Relaxed structures: SrCu2O2

In SrCu2O2, one O atom in 12 was replaced by N or Cl. All runs used one cell of 30 atoms, in which the atoms and the lattice relaxed.

N substituting for O in SrCu2O2 (Fddd), 1 in 12, spin-polarized, relaxed in PBE (VASP):
30
Lattice="2.7856 2.7737 -4.9372 2.7856 2.7737 4.9372 5.5754 -11.0991 0" pbc="T T T"
Cu 8.349 -6.959 -3.695
Cu 2.797 1.407 -3.695
O 5.559 -5.539 -2.473
Sr 5.573 -2.776 -2.472
O 5.588 -0.013 -2.473
N 2.786 2.774 -2.507
Cu 6.947 -5.563 -1.237
Cu 9.741 -5.566 -1.226
Cu 4.175 -5.546 -1.235
Cu 1.406 0.015 -1.226
Cu 4.2 0.011 -1.237
Cu 6.971 -0.005 -1.235
O 5.541 -8.324 0.01
O 8.336 -5.553 -0.006
O 2.788 -5.55 0
Sr 2.794 -2.764 -0.001
O 5.573 -2.776 -0.004
Sr 8.353 -2.788 -0.001
O 2.811 0.001 -0.006
Sr 2.786 2.774 0.021
O 5.605 2.772 0.01
Cu 5.561 -6.925 1.223
Cu 5.572 -4.161 1.233
Cu 5.575 -1.391 1.233
Cu 5.585 1.373 1.223
Sr 8.35 -5.558 2.471
O 5.567 -5.548 2.467
Sr 2.797 0.006 2.471
O 5.58 -0.003 2.467
O 2.786 2.774 2.496

Cl substituting for O in SrCu2O2 (Fddd), 1 in 12, spin-polarized, relaxed in PBE (VASP):
30
Lattice="2.7861 2.7714 -5.0719 2.7861 2.7714 5.0719 5.6366 -11.1498 0" pbc="T T T"
O 5.604 -2.804 -5.002
Cl 2.786 2.771 -2.554
O 5.576 -5.579 -2.471
O 5.633 -0.029 -2.471
Sr 5.604 -2.804 -2.449
Cu 4.191 -5.562 -1.205
Cu 6.938 -5.576 -1.189
Cu 9.751 -5.614 -1.244
Cu 1.458 0.007 -1.244
Cu 4.271 -0.031 -1.189
Cu 7.018 -0.045 -1.205
O 5.52 -8.117 -0.026
O 8.332 -5.591 0.034
O 2.877 -0.016 0.034
O 5.689 2.51 -0.026
Sr 2.85 -2.829 0.086
O 5.604 -2.804 0.084
Sr 8.359 -2.778 0.086
Sr 2.786 2.771 0.247
Cu 5.609 -9.959 0.38
Cu 5.6 4.352 0.38
Cu 5.553 -6.89 1.343
Cu 5.656 1.283 1.343
Cu 5.573 -4.167 1.358
Cu 5.636 -1.44 1.358
O 5.561 -5.543 2.634
Sr 8.199 -5.531 2.583
Sr 3.01 -0.077 2.583
O 5.648 -0.064 2.634
O 2.786 2.771 2.573
